Relaxed structures: CdZnTe2

In CdZnTe2, every Te atom was replaced by S or Se. Each began in the structure of CdZnTe2, and the atoms and the lattice relaxed within its symmetry.

CdZnTe2 (P3m1), relaxed in PBEsol+D3 (GPAW):
{"group": "P3m1", "cell": {"a": 4.368, "c": 7.228}, "sites": [["Cd", "1c", "2/3", "1/3", 0.4938], ["Te", "1a", 0, 0, 0.6416], ["Te", "1c", "2/3", "1/3", 0.1121], ["Zn", "1a", 0, 0, 0.0024]]}

CdZnS2 (P3m1), relaxed in PBEsol+D3 (GPAW):
{"group": "P3m1", "cell": {"a": 3.898, "c": 6.46}, "sites": [["Cd", "1c", "2/3", "1/3", 0.4931], ["S", "1a", 0, 0, 0.6465], ["S", "1c", "2/3", "1/3", 0.1086], ["Zn", "1a", 0, 0, 0.0018]]}

CdZnSe2 (P3m1), relaxed in PBEsol+D3 (GPAW):
{"group": "P3m1", "cell": {"a": 4.079, "c": 6.752}, "sites": [["Cd", "1c", "2/3", "1/3", 0.4932], ["Se", "1a", 0, 0, 0.6446], ["Se", "1c", "2/3", "1/3", 0.1097], ["Zn", "1a", 0, 0, 0.0025]]}
